Relaxed structures: Mn2AlSi

In Mn2AlSi, one Si atom in 8 was replaced by Ga, As or Sb. All runs used one cell of 32 atoms, in which the atoms and the lattice relaxed.

Mn2AlSi (P4/mmm), spin-polarized, relaxed in PBEsol:
{"group": "P4/mmm", "cell": {"a": 2.875, "c": 5.578}, "sites": [["Al", "1c", 0.5, 0.5, 0], ["Mn", "2g", 0, 0, 0.2728], ["Si", "1d", 0.5, 0.5, 0.5]]}

Ga substituting for Si in Mn2AlSi (P4/mmm), 1 in 8, spin-polarized, relaxed in PBEsol:
{"group": "I4/mmm", "cell": {"a": 8.144, "c": 11.214}, "sites": [["Al", "4d", 0, 0.5, 0.25], ["Al", "4e", 0, 0, 0.2507], ["Al", "8f", 0.25, 0.25, 0.25], ["Ga", "2a", 0, 0, 0], ["Mn", "16n", 0, 0.2503, 0.3864], ["Mn", "16n", 0, 0.2541, 0.1153], ["Si", "2b", 0, 0, 0.5], ["Si", "4c", 0, 0.5, 0], ["Si", "8h", 0.2496, 0.2496, 0]]}

As substituting for Si in Mn2AlSi (P4/mmm), 1 in 8, spin-polarized, relaxed in PBEsol:
{"group": "I4/mmm", "cell": {"a": 8.128, "c": 11.216}, "sites": [["Al", "4d", 0, 0.5, 0.25], ["Al", "4e", 0, 0, 0.254], ["Al", "8f", 0.25, 0.25, 0.25], ["As", "2a", 0, 0, 0], ["Mn", "16n", 0, 0.2497, 0.1131], ["Mn", "16n", 0, 0.2509, 0.3859], ["Si", "2b", 0, 0, 0.5], ["Si", "4c", 0, 0.5, 0], ["Si", "8h", 0.2461, 0.2461, 0.5]]}

Sb substituting for Si in Mn2AlSi (P4/mmm), 1 in 8, spin-polarized, relaxed in PBEsol:
{"group": "I4/mmm", "cell": {"a": 8.188, "c": 11.25}, "sites": [["Al", "4d", 0, 0.5, 0.25], ["Al", "4e", 0, 0, 0.2543], ["Al", "8f", 0.25, 0.25, 0.25], ["Mn", "16n", 0, 0.2508, 0.3867], ["Mn", "16n", 0, 0.2587, 0.1169], ["Sb", "2a", 0, 0, 0], ["Si", "2b", 0, 0, 0.5], ["Si", "4c", 0, 0.5, 0], ["Si", "8h", 0.2483, 0.2483, 0.5]]}
